Computed properties of Cd5S2Se2Te (R-3m)

Cd5S2Se2Te was built from Ge5S2Se2Te (R-3m; itself made from GeSe by substitution) by replacing Ge by Cd.

Method
The geometry is from PBEsol (VASP, 500 eV cutoff) under symmetry constraints. Values from the machine-learned potential PET-OMat-S follow a separate relaxation.

Computing times, on virtual CPUs of a shared server
Method | k-points | One run
PBEsol (VASP) | 9×9×9 | 3.4 min on 4 CPUs
PET-OMat-S | n/a | under 1 s on 1 CPU
One run is the wall time to compute the 10-atom cell from scratch, at fixed geometry with those k-points, plus any analysis of its bands, orbitals and charges, which differs between methods.

A machine-learned potential finds that this structure, once disturbed, distorts and gains at least 34 meV per atom. The density of states is a broadened average over interpolated bands, and can be 20% or more from the value at the Fermi level itself. The formation energy's elemental references include the S8 molecule.

Properties
Property | Method and value
Formation energy (eV/atom) | PBEsol gives −0.437, PET-OMat-S gives −0.435
Volume per atom (Å³) | PBEsol gives 22.22, PET-OMat-S gives 23.49
Density of states at E_F (states/eV per atom) | PBEsol gives 0.16

It has no band gap in PBEsol, and the states at the Fermi level are mainly Te p and Cd s.

Stability
At 0 K, PET-OMat-S finds a vibration that is very soft or unstable.

Structure
The crystal is trigonal (R-3m). Its primitive cell in extended XYZ format, in Å:
10
Lattice="-3.9531 0 0 1.9765 -3.4235 0 1.9765 1.1412 16.4204" pbc="T T T"
S 0 0 14.9
S 0 -2.282 1.52
Cd 0 0 0
Cd 1.977 -1.141 13.407
Cd 0 0 10.132
Cd 0 -2.282 6.288
Cd -1.977 -1.141 3.013
Se 0 -2.282 11.732
Se 0 0 4.689
Te 1.977 -1.141 8.21